Computed properties of Mo2Se3Te (Imm2)

The starting structure is that of MoSe2 (P6_3/mmc), with 1/4 of the Se replaced by Te in one ordered arrangement.

VASP relaxed the cell in PBE+D3(BJ), with PBE PAW potentials (Se, Mo_sv, Te), a 450 eV cutoff, Gaussian smearing of 0.02 eV. That geometry also served for r2SCAN+rVV10 (VASP). A copy was also relaxed with the machine-learned potential PET-MAD-S 1.6+D3(BJ).

Computing times, on virtual CPUs of a shared server
Method | k-points | One run
PBE+D3(BJ) (VASP) | 8×8×8 | 3.1 min on 8 CPUs
r2SCAN+rVV10 (VASP) | 8×8×8 | 7.8 min on 12 CPUs
PET-MAD-S 1.6+D3(BJ) | n/a | under 1 s on 1 CPU
One run is the wall time to compute the 12-atom cell from scratch, at fixed geometry with those k-points, plus any analysis of its bands, orbitals and charges, which differs between methods.

Spin-orbit coupling is left out of the properties listed below, though the crystal holds Te.

Band gap (eV): PBE+D3(BJ) gives 0.70, r2SCAN+rVV10 gives 0.80
Formation energy (eV/atom): PBE+D3(BJ) gives −0.564, PET-MAD-S 1.6+D3(BJ) gives −0.628
Volume per atom (Å³): PBE+D3(BJ) gives 20.87, PET-MAD-S 1.6+D3(BJ) gives 21.91
Bulk modulus (GPa): PET-MAD-S 1.6+D3(BJ) gives 41

In PBE+D3(BJ) the gap is indirect; the valence edge is mainly Mo d; the conduction edge is mainly Mo d.

At 0 K, PET-MAD-S 1.6+D3(BJ) finds no imaginary vibration in a supercell of 24 atoms.

The crystal is orthorhombic (Imm2). Its primitive cell in POSCAR format:
Mo2Se3Te
1.0
0 -3.3327 0
-5.7619 0 0
-2.8809 1.6664 -13.0426
Se Mo Te
6 4 2
Direct
0.5646 0.7671 0.1291
0.8136 0.8552 0.6271
0.4354 0.8962 0.8709
0.6864 0.9788 0.3728
0.3136 0.3516 0.6272
0.1864 0.4823 0.3729
0 0.6754 0
0.2497 0.0839 0.4993
0.5 0.1574 0
0.7503 0.5832 0.5007
0.0711 0.2633 0.1423
0.9289 0.4056 0.8577